InGa2AlSb4 (Cm)

The starting structure is that of GaAlSb2 (R3m), with half of the Al replaced by In in one ordered arrangement.

The geometry is from PBE (our DFT code, 420 eV cutoff) under symmetry constraints. Single-point runs followed with mBJ (VASP). Values from the machine-learned potential PET-OMAD-S follow a separate relaxation.

Computing times, on virtual CPUs of a shared Intel Xeon (Granite Rapids) server
Method | k-points | One run
PBE (our DFT code) | 6×6×3 | 3.3 min on 1 CPU
mBJ (VASP) | 6×6×3 | not given
HSEsol (VASP) | 3×3×2 | not given
PET-OMAD-S | n/a | under 1 s on 1 CPU
One run is the wall time to compute the 8-atom cell from scratch, at fixed geometry with those k-points, plus any analysis of its bands, orbitals and charges, which differs between methods.

The crystal is monoclinic (Cm). Its primitive cell in JSON:
{"lattice_angstrom": [[7.4153, -2.2353, 0.0015], [7.4153, 2.2353, 0.0015], [-1.3493, 0.0, 7.6272]], "species": ["Al", "Ga", "Ga", "In", "Sb", "Sb", "Sb", "Sb"], "fractional": [[0.5002, 0.5002, 0.5003], [0.2482, 0.2482, 0.7454], [0.7521, 0.7521, 0.2543], [0.9993, 0.9993, 0.9991], [0.8039, 0.8039, 0.9346], [0.0636, 0.0636, 0.675], [0.3147, 0.3147, 0.4385], [0.5681, 0.5681, 0.2027]]}

Al has 4 Sb at 2.67 to 2.71 Å; In has 4 Sb at 2.82 to 2.85 Å; Ga has 4 Sb at 2.69 to 2.73 Å.

At 0 K, PBE finds no imaginary vibration at the zone centre.

Method | Band gap (eV) | Formation energy (eV/atom) | Volume per atom (Å³) | Bulk modulus (GPa)
PBE | 0.00 | −0.142 | 31.61 | 43
mBJ | 0.37 | n/a | n/a | n/a
PET-OMAD-S | n/a | −0.100 | 30.12 | 48

It has no band gap in PBE.